Relaxed structures: Hg4SSe2Te

Biaxial strain was applied to Hg4SSe2Te in the (10-10) plane. Positive strain is tensile. Indices refer to the conventional cell of the ordered crystal (R3m). The atoms and the rest of the lattice relaxed, so that the only stress is the imposed one.

Hg4SSe2Te (R3m), relaxed in N12 (VASP):
{"group": "R3m", "cell": {"a": 4.392, "c": 43.107}, "sites": [["Hg", "3a", 0, 0, 0.2465], ["Hg", "3a", 0, 0, 0.5036], ["Hg", "3a", 0, 0, 0.754], ["Hg", "3a", 0, 0, 0.9952], ["S", "3a", 0, 0, 0.187], ["Se", "3a", 0, 0, 0.4414], ["Se", "3a", 0, 0, 0.9338], ["Te", "3a", 0, 0, 0.6884]]}

Hg4SSe2Te (R3m), -1.5% biaxial strain in the (10-10) plane, relaxed in r2SCAN (VASP) (doubtful: the k-mesh, or the interpolation on it, may be too coarse):
{"group": "Cm", "cell": {"a": 7.757, "b": 4.335, "c": 14.369, "beta": 99.33}, "sites": [["Hg", "2a", 0.0092, 0, 0.0138], ["Hg", "2a", 0.2475, 0, 0.7365], ["Hg", "2a", 0.2531, 0.5, 0.2597], ["Hg", "2a", 0.4954, 0, 0.4874], ["S", "2a", 0.3108, 0.5, 0.4407], ["Se", "2a", 0.058, 0.5, 0.6764], ["Se", "2a", 0.0635, 0, 0.2002], ["Te", "2a", 0.3125, 0, 0.9353]]}

Hg4SSe2Te (R3m), -1.5% biaxial strain in the (10-10) plane, relaxed in PBEsol (VASP) (doubtful: the k-mesh, or the interpolation on it, may be too coarse):
{"group": "Cm", "cell": {"a": 7.689, "b": 4.297, "c": 14.267, "beta": 99.36}, "sites": [["Hg", "2a", 0.0084, 0, 0.014], ["Hg", "2a", 0.2475, 0, 0.7364], ["Hg", "2a", 0.2538, 0.5, 0.2602], ["Hg", "2a", 0.496, 0, 0.4871], ["S", "2a", 0.3113, 0.5, 0.441], ["Se", "2a", 0.0579, 0.5, 0.6763], ["Se", "2a", 0.0638, 0, 0.2], ["Te", "2a", 0.3115, 0, 0.935]]}

Hg4SSe2Te (R3m), -1.5% biaxial strain in the (10-10) plane, relaxed in N12 (VASP) (doubtful: the k-mesh, or the interpolation on it, may be too coarse):
{"group": "Cm", "cell": {"a": 7.73, "b": 4.326, "c": 14.343, "beta": 99.37}, "sites": [["Hg", "2a", 0.0089, 0, 0.0136], ["Hg", "2a", 0.2478, 0, 0.7368], ["Hg", "2a", 0.254, 0.5, 0.2599], ["Hg", "2a", 0.4935, 0, 0.4881], ["S", "2a", 0.31, 0.5, 0.4401], ["Se", "2a", 0.0585, 0.5, 0.6764], ["Se", "2a", 0.0645, 0, 0.1998], ["Te", "2a", 0.3126, 0, 0.9353]]}

Hg4SSe2Te (R3m), -0.75% biaxial strain in the (10-10) plane, relaxed in r2SCAN (VASP) (doubtful: the k-mesh, or the interpolation on it, may be too coarse):
{"group": "Cm", "cell": {"a": 7.693, "b": 4.368, "c": 14.493, "beta": 99.65}, "sites": [["Hg", "2a", 0.0076, 0, 0.0142], ["Hg", "2a", 0.2464, 0, 0.7371], ["Hg", "2a", 0.2533, 0.5, 0.2601], ["Hg", "2a", 0.4957, 0, 0.4881], ["S", "2a", 0.3119, 0.5, 0.44], ["Se", "2a", 0.058, 0.5, 0.6761], ["Se", "2a", 0.0648, 0, 0.1995], ["Te", "2a", 0.3123, 0, 0.9349]]}

Hg4SSe2Te (R3m), -0.75% biaxial strain in the (10-10) plane, relaxed in PBEsol (VASP) (doubtful: the k-mesh, or the interpolation on it, may be too coarse):
{"group": "Cm", "cell": {"a": 7.626, "b": 4.33, "c": 14.389, "beta": 99.65}, "sites": [["Hg", "2a", 0.0075, 0, 0.0143], ["Hg", "2a", 0.2465, 0, 0.737], ["Hg", "2a", 0.2535, 0.5, 0.2605], ["Hg", "2a", 0.4957, 0, 0.4878], ["S", "2a", 0.312, 0.5, 0.4403], ["Se", "2a", 0.0581, 0.5, 0.676], ["Se", "2a", 0.0648, 0, 0.1993], ["Te", "2a", 0.312, 0, 0.9346]]}

Hg4SSe2Te (R3m), -0.75% biaxial strain in the (10-10) plane, relaxed in N12 (VASP) (doubtful: the k-mesh, or the interpolation on it, may be too coarse):
{"group": "Cm", "cell": {"a": 7.671, "b": 4.359, "c": 14.466, "beta": 99.67}, "sites": [["Hg", "2a", 0.0073, 0, 0.014], ["Hg", "2a", 0.2466, 0, 0.7373], ["Hg", "2a", 0.2541, 0.5, 0.2602], ["Hg", "2a", 0.4945, 0, 0.4886], ["S", "2a", 0.3112, 0.5, 0.4395], ["Se", "2a", 0.0583, 0.5, 0.6761], ["Se", "2a", 0.0656, 0, 0.1992], ["Te", "2a", 0.3123, 0, 0.935]]}

Hg4SSe2Te (R3m), +0.75% biaxial strain in the (10-10) plane, relaxed in r2SCAN (VASP) (doubtful: the k-mesh, or the interpolation on it, may be too coarse):
{"group": "Cm", "cell": {"a": 7.555, "b": 4.434, "c": 14.745, "beta": 100.38}, "sites": [["Hg", "2a", 0.0025, 0, 0.0149], ["Hg", "2a", 0.2454, 0, 0.7383], ["Hg", "2a", 0.2536, 0.5, 0.261], ["Hg", "2a", 0.4967, 0, 0.4893], ["S", "2a", 0.3142, 0.5, 0.4387], ["Se", "2a", 0.059, 0.5, 0.6753], ["Se", "2a", 0.0675, 0, 0.1982], ["Te", "2a", 0.3111, 0, 0.9342]]}

Hg4SSe2Te (R3m), +0.75% biaxial strain in the (10-10) plane, relaxed in PBEsol (VASP) (doubtful: the k-mesh, or the interpolation on it, may be too coarse):
{"group": "Cm", "cell": {"a": 7.487, "b": 4.395, "c": 14.639, "beta": 100.36}, "sites": [["Hg", "2a", 0.0031, 0, 0.0151], ["Hg", "2a", 0.2454, 0, 0.7382], ["Hg", "2a", 0.2535, 0.5, 0.2613], ["Hg", "2a", 0.4962, 0, 0.4891], ["S", "2a", 0.314, 0.5, 0.439], ["Se", "2a", 0.059, 0.5, 0.6753], ["Se", "2a", 0.0673, 0, 0.1981], ["Te", "2a", 0.3115, 0, 0.9339]]}

Hg4SSe2Te (R3m), +0.75% biaxial strain in the (10-10) plane, relaxed in N12 (VASP) (doubtful: the k-mesh, or the interpolation on it, may be too coarse):
{"group": "Cm", "cell": {"a": 7.544, "b": 4.424, "c": 14.714, "beta": 100.32}, "sites": [["Hg", "2a", 0.0029, 0, 0.0147], ["Hg", "2a", 0.2453, 0, 0.7383], ["Hg", "2a", 0.2539, 0.5, 0.2611], ["Hg", "2a", 0.4966, 0, 0.4896], ["S", "2a", 0.3134, 0.5, 0.4384], ["Se", "2a", 0.0588, 0.5, 0.6754], ["Se", "2a", 0.0675, 0, 0.1982], ["Te", "2a", 0.3115, 0, 0.9344]]}

Hg4SSe2Te (R3m), +1.5% biaxial strain in the (10-10) plane, relaxed in r2SCAN (VASP) (doubtful: the k-mesh, or the interpolation on it, may be too coarse):
{"group": "Cm", "cell": {"a": 7.493, "b": 4.467, "c": 14.871, "beta": 100.74}, "sites": [["Hg", "2a", 0.0012, 0, 0.0153], ["Hg", "2a", 0.2445, 0, 0.7388], ["Hg", "2a", 0.2535, 0.5, 0.2613], ["Hg", "2a", 0.4972, 0, 0.4899], ["S", "2a", 0.315, 0.5, 0.4381], ["Se", "2a", 0.0591, 0.5, 0.675], ["Se", "2a", 0.0683, 0, 0.1977], ["Te", "2a", 0.3112, 0, 0.9339]]}

Hg4SSe2Te (R3m), +1.5% biaxial strain in the (10-10) plane, relaxed in PBEsol (VASP) (doubtful: the k-mesh, or the interpolation on it, may be too coarse):
{"group": "Cm", "cell": {"a": 7.426, "b": 4.428, "c": 14.763, "beta": 100.72}, "sites": [["Hg", "2a", 0.0036, 0.5, 0.5104], ["Hg", "2a", 0.2466, 0, 0.7384], ["Hg", "2a", 0.2553, 0.5, 0.2613], ["Hg", "2a", 0.4982, 0.5, 0.9846], ["S", "2a", 0.1852, 0, 0.5616], ["Se", "2a", 0.4319, 0.5, 0.8024], ["Se", "2a", 0.4407, 0, 0.325], ["Te", "2a", 0.1885, 0.5, 0.0663]]}

Hg4SSe2Te (R3m), +1.5% biaxial strain in the (10-10) plane, relaxed in N12 (VASP) (doubtful: the k-mesh, or the interpolation on it, may be too coarse):
{"group": "Cm", "cell": {"a": 7.487, "b": 4.457, "c": 14.837, "beta": 100.63}, "sites": [["Hg", "2a", 0.0016, 0, 0.0151], ["Hg", "2a", 0.2442, 0, 0.7385], ["Hg", "2a", 0.2537, 0.5, 0.2615], ["Hg", "2a", 0.4976, 0, 0.4899], ["S", "2a", 0.3144, 0.5, 0.438], ["Se", "2a", 0.0588, 0.5, 0.675], ["Se", "2a", 0.0681, 0, 0.1977], ["Te", "2a", 0.3115, 0, 0.9342]]}

Hg4SSe2Te (R3m), +1.5% biaxial strain in the (10-10) plane, other dimensions held, relaxed in r2SCAN (VASP):
{"group": "Cm", "cell": {"a": 7.623, "b": 4.467, "c": 14.832, "beta": 99.86}, "sites": [["Hg", "2a", 0.0036, 0.5, 0.5103], ["Hg", "2a", 0.2469, 0, 0.7393], ["Hg", "2a", 0.2553, 0.5, 0.2615], ["Hg", "2a", 0.4972, 0.5, 0.9854], ["S", "2a", 0.186, 0, 0.5617], ["Se", "2a", 0.4324, 0.5, 0.802], ["Se", "2a", 0.441, 0, 0.3244], ["Te", "2a", 0.1876, 0.5, 0.0654]]}

Hg4SSe2Te (R3m), +1.5% biaxial strain in the (10-10) plane, other dimensions held, relaxed in PBEsol (VASP):
{"group": "Cm", "cell": {"a": 7.556, "b": 4.428, "c": 14.725, "beta": 99.85}, "sites": [["Hg", "2a", 0.0042, 0.5, 0.5106], ["Hg", "2a", 0.2471, 0, 0.7389], ["Hg", "2a", 0.2549, 0.5, 0.2617], ["Hg", "2a", 0.4968, 0.5, 0.9852], ["S", "2a", 0.1862, 0, 0.5614], ["Se", "2a", 0.4328, 0.5, 0.8021], ["Se", "2a", 0.4406, 0, 0.3244], ["Te", "2a", 0.1873, 0.5, 0.0656]]}

Hg4SSe2Te (R3m), +1.5% biaxial strain in the (10-10) plane, other dimensions held, relaxed in N12 (VASP):
{"group": "Cm", "cell": {"a": 7.606, "b": 4.457, "c": 14.803, "beta": 99.86}, "sites": [["Hg", "2a", 0.0037, 0.5, 0.5102], ["Hg", "2a", 0.2465, 0, 0.739], ["Hg", "2a", 0.2552, 0.5, 0.2616], ["Hg", "2a", 0.4968, 0.5, 0.9855], ["S", "2a", 0.1868, 0, 0.5619], ["Se", "2a", 0.4325, 0.5, 0.8021], ["Se", "2a", 0.4412, 0, 0.3245], ["Te", "2a", 0.1873, 0.5, 0.0652]]}
